Relaxed structures: TiHfCN

Films of TiHfCN with (11-20) faces were cut to different thicknesses. Each has the bulk's composition, and bare surfaces. The in-plane lattice was held at the bulk's, and all atoms relaxed.

The (11-20) surface of TiHfCN (R3m), 4.7 Å film, relaxed in PBEsol:
12
Lattice="5.3937 -0.0001 0 -1.8115 5.102 0 0 0 16.1258" pbc="T T F"
C 0.718 1.332 6.453
N 2.733 3.834 6.611
Hf 1.017 5.043 6.55
Ti 4.462 2.56 6.704
Ti 0.043 0.016 8.063
N 3.616 1.238 8.063
Hf 1.783 2.504 8.063
C -0.016 3.865 8.063
Ti 4.462 2.56 9.421
N 2.733 3.834 9.515
Hf 1.017 5.043 9.576
C 0.718 1.332 9.673

The (11-20) surface of TiHfCN (R3m), 6.3 Å film, relaxed in PBEsol:
16
Lattice="5.3937 -0.0001 0 -1.8115 5.102 0 0 0 17.6887" pbc="T T F"
C 0.792 1.285 6.498
N 2.765 3.822 6.615
Hf 0.938 5.082 6.557
Ti 4.453 2.554 6.77
Ti 0.027 0.025 7.898
N 3.618 1.257 7.991
Hf 1.783 2.544 8
C -0.047 3.84 7.997
C 0.859 1.289 9.692
N 2.712 3.808 9.698
Hf 0.877 5.095 9.689
Ti -0.879 2.576 9.79
Ti 5.359 0.003 10.919
N 3.671 1.271 11.073
Hf 1.844 2.531 11.132
C -0.114 3.836 11.191

The (11-20) surface of TiHfCN (R3m), 7.8 Å film, relaxed in PBEsol:
20
Lattice="5.3937 -0.0001 0 -1.8115 5.102 0 0 0 19.2516" pbc="T T F"
C 0.766 1.292 6.491
N 2.753 3.826 6.621
Hf 0.967 5.076 6.565
Ti 4.457 2.556 6.742
Ti 0.033 0.03 7.985
N 3.627 1.269 8.017
Hf 1.78 2.536 8.022
C -0.045 3.839 8.009
C 0.829 1.249 9.626
Ti -0.895 2.552 9.626
N 2.721 3.823 9.626
Hf 0.889 5.097 9.626
N 3.627 1.269 11.234
Hf 1.78 2.536 11.229
C -0.045 3.839 11.242
Ti 0.033 0.03 11.266
Ti 4.457 2.556 12.51
N 2.753 3.826 12.63
Hf 0.967 5.076 12.686
C 0.766 1.292 12.76

The (11-20) surface of TiHfCN (R3m), 9.4 Å film, relaxed in PBEsol:
24
Lattice="5.3937 -0.0001 0 -1.8115 5.102 0 0 0 20.8145" pbc="T T F"
C 0.781 1.287 6.494
Hf 0.954 5.077 6.538
N 2.751 3.83 6.626
Ti 4.456 2.552 6.735
Ti 0.029 0.029 7.969
N 3.624 1.268 8.007
Hf 1.78 2.536 8.014
C -0.048 3.835 8.008
C 0.832 1.254 9.633
N 2.736 3.839 9.644
Hf 0.885 5.098 9.632
Ti -0.889 2.56 9.682
Ti 0.017 0.009 11.132
N 3.641 1.288 11.171
Hf 1.791 2.547 11.182
C -0.074 3.805 11.182
C 0.858 1.284 12.806
Ti -0.876 2.58 12.845
N 2.718 3.819 12.808
Hf 0.874 5.087 12.8
Ti 5.362 0.001 14.08
N 3.657 1.279 14.188
Hf 1.86 2.526 14.276
C -0.125 3.838 14.321
